Relaxed structures: WMo2CrC4

In WMo2CrC4, a fraction x of the Cr atoms was replaced by Nb. Every composition used one cell of 16 atoms with 2 of these sites, and the atoms and the lattice relaxed.

WMo2CrC4 (Imm2), relaxed in r2SCAN (VASP):
{"group": "Imm2", "cell": {"a": 5.557, "b": 5.758, "c": 9.926}, "sites": [["C", "4c", 0.2415, 0.5, 0.4196], ["C", "4c", 0.2423, 0, 0.4194], ["C", "8e", 0.2467, 0.2499, 0.6643], ["Cr", "4d", 0, 0.2496, 0.4992], ["Mo", "2a", 0, 0, 0.2519], ["Mo", "2a", 0, 0, 0.7486], ["Mo", "4d", 0, 0.2497, 0.9999], ["W", "2b", 0, 0.5, 0.2516], ["W", "2b", 0, 0.5, 0.7479]]}

WMo2CrC4 (Imm2), relaxed in PBEsol (VASP):
{"group": "Imm2", "cell": {"a": 5.534, "b": 5.715, "c": 9.857}, "sites": [["C", "4c", 0.2411, 0.5, 0.4201], ["C", "4c", 0.2414, 0, 0.4199], ["C", "8e", 0.2464, 0.2498, 0.6637], ["Cr", "4d", 0, 0.2496, 0.4995], ["Mo", "2a", 0, 0, 0.2515], ["Mo", "2a", 0, 0, 0.7488], ["Mo", "4d", 0, 0.2497, 0.9998], ["W", "2b", 0, 0.5, 0.2513], ["W", "2b", 0, 0.5, 0.7481]]}

W2Mo4NbCrC8 (Cm), relaxed in PBEsol (VASP):
{"group": "Cm", "cell": {"a": 11.554, "b": 5.6, "c": 5.776, "beta": 119.97}, "sites": [["C", "4b", 0.0831, 0.25, 0.3263], ["C", "4b", 0.0833, 0.2493, 0.8404], ["C", "4b", 0.3312, 0.2542, 0.3309], ["C", "4b", 0.3361, 0.2457, 0.8357], ["Cr", "2a", 0.4996, 0, 0.9997], ["Mo", "2a", 0.0009, 0, 0.0013], ["Mo", "2a", 0.2491, 0.5, 0.0001], ["Mo", "2a", 0.2496, 0, 0.4998], ["Mo", "2a", 0.4999, 0.5, 0.4996], ["Nb", "2a", 0.0003, 0.5, 0.5013], ["W", "2a", 0.2494, 0.5, 0.4984], ["W", "2a", 0.2504, 0, 0.9997]]}

WMo2NbC4 (Imm2), relaxed in PBEsol (VASP):
{"group": "Imm2", "cell": {"a": 5.659, "b": 5.84, "c": 10.149}, "sites": [["C", "4c", 0.2417, 0, 0.9145], ["C", "4c", 0.2429, 0.5, 0.9145], ["C", "8e", 0.2461, 0.2501, 0.1687], ["Mo", "2b", 0, 0.5, 0.2499], ["Mo", "2b", 0, 0.5, 0.7519], ["Mo", "4d", 0, 0.2505, 0.9988], ["Nb", "4d", 0, 0.2507, 0.5005], ["W", "2a", 0, 0, 0.2492], ["W", "2a", 0, 0, 0.751]]}
